Relaxed structures: B4N3P

Shear strain was applied to B4N3P between [1-100] and [11-20]. The strain is the decrease of the right angle between them, in hundredths of a radian. Indices refer to the conventional cell of the ordered crystal (R-3m). Only the atoms relaxed in the strained cells.

B4N3P (R-3m), +1.5% shear strain between [1-100] and [11-20], relaxed in r2SCAN+D3(BJ) (VASP):
{"group": "P-1", "cell": {"a": 5.114, "b": 5.148, "c": 8.274, "alpha": 72.04, "beta": 72.08, "gamma": 60.65}, "sites": [["B", "2i", 0.099, 0.1019, 0.7034], ["B", "2i", 0.1151, 0.5823, 0.7261], ["B", "2i", 0.4197, 0.4171, 0.2749], ["B", "2i", 0.4209, 0.8821, 0.273], ["N", "2i", 0.2316, 0.7291, 0.3026], ["N", "2i", 0.2667, 0.2702, 0.6993], ["N", "2i", 0.268, 0.7723, 0.6957], ["P", "2i", 0.2832, 0.2799, 0.1499]]}

B4N3P (R-3m), +1.5% shear strain between [1-100] and [11-20], relaxed in PBE+D3(BJ) (GPAW):
{"group": "P-1", "cell": {"a": 5.122, "b": 5.156, "c": 8.155, "alpha": 71.74, "beta": 71.78, "gamma": 60.65}, "sites": [["B", "2i", 0.0982, 0.0998, 0.7055], ["B", "2i", 0.1139, 0.5803, 0.7283], ["B", "2i", 0.4205, 0.4191, 0.2727], ["B", "2i", 0.4217, 0.8845, 0.2707], ["N", "2i", 0.2322, 0.7312, 0.3007], ["N", "2i", 0.2658, 0.2682, 0.7012], ["N", "2i", 0.2671, 0.7705, 0.6976], ["P", "2i", 0.2854, 0.2832, 0.144]]}

B4N3P (R-3m), +3% shear strain between [1-100] and [11-20], relaxed in r2SCAN+D3(BJ) (VASP):
{"group": "P-1", "cell": {"a": 5.081, "b": 5.148, "c": 8.267, "alpha": 72.18, "beta": 72.27, "gamma": 61.29}, "sites": [["B", "2i", 0.0988, 0.1066, 0.7035], ["B", "2i", 0.1149, 0.5866, 0.7263], ["B", "2i", 0.4193, 0.4122, 0.2758], ["B", "2i", 0.4216, 0.8777, 0.2718], ["N", "2i", 0.2318, 0.7239, 0.3026], ["N", "2i", 0.2659, 0.2748, 0.7013], ["N", "2i", 0.2685, 0.778, 0.694], ["P", "2i", 0.2834, 0.275, 0.1497]]}

B4N3P (R-3m), +3% shear strain between [1-100] and [11-20], relaxed in PBE+D3(BJ) (GPAW):
{"group": "P-1", "cell": {"a": 5.089, "b": 5.156, "c": 8.148, "alpha": 71.89, "beta": 71.97, "gamma": 61.29}, "sites": [["B", "2i", 0.0983, 0.1051, 0.7051], ["B", "2i", 0.114, 0.5852, 0.7281], ["B", "2i", 0.4197, 0.4135, 0.2741], ["B", "2i", 0.4221, 0.8795, 0.27], ["N", "2i", 0.232, 0.7253, 0.3012], ["N", "2i", 0.2653, 0.2733, 0.7027], ["N", "2i", 0.2679, 0.7768, 0.6955], ["P", "2i", 0.2853, 0.2777, 0.1441]]}

B4N3P (R-3m), +4.5% shear strain between [1-100] and [11-20], relaxed in r2SCAN+D3(BJ) (VASP):
{"group": "P-1", "cell": {"a": 5.048, "b": 5.149, "c": 8.26, "alpha": 72.33, "beta": 72.46, "gamma": 61.95}, "sites": [["B", "2i", 0.0992, 0.1105, 0.7031], ["B", "2i", 0.1152, 0.5901, 0.7263], ["B", "2i", 0.4183, 0.408, 0.277], ["B", "2i", 0.4217, 0.874, 0.271], ["N", "2i", 0.2312, 0.7194, 0.3031], ["N", "2i", 0.2657, 0.2786, 0.703], ["N", "2i", 0.2696, 0.7829, 0.692], ["P", "2i", 0.2832, 0.2709, 0.1496]]}

B4N3P (R-3m), +4.5% shear strain between [1-100] and [11-20], relaxed in PBE+D3(BJ) (GPAW):
{"group": "P-1", "cell": {"a": 5.055, "b": 5.157, "c": 8.141, "alpha": 72.03, "beta": 72.16, "gamma": 61.95}, "sites": [["B", "2i", 0.0986, 0.1081, 0.7047], ["B", "2i", 0.1143, 0.5879, 0.7281], ["B", "2i", 0.4187, 0.4102, 0.2754], ["B", "2i", 0.4222, 0.8766, 0.2692], ["N", "2i", 0.2315, 0.7216, 0.3017], ["N", "2i", 0.265, 0.2763, 0.7044], ["N", "2i", 0.269, 0.7809, 0.6935], ["P", "2i", 0.2851, 0.2745, 0.1441]]}
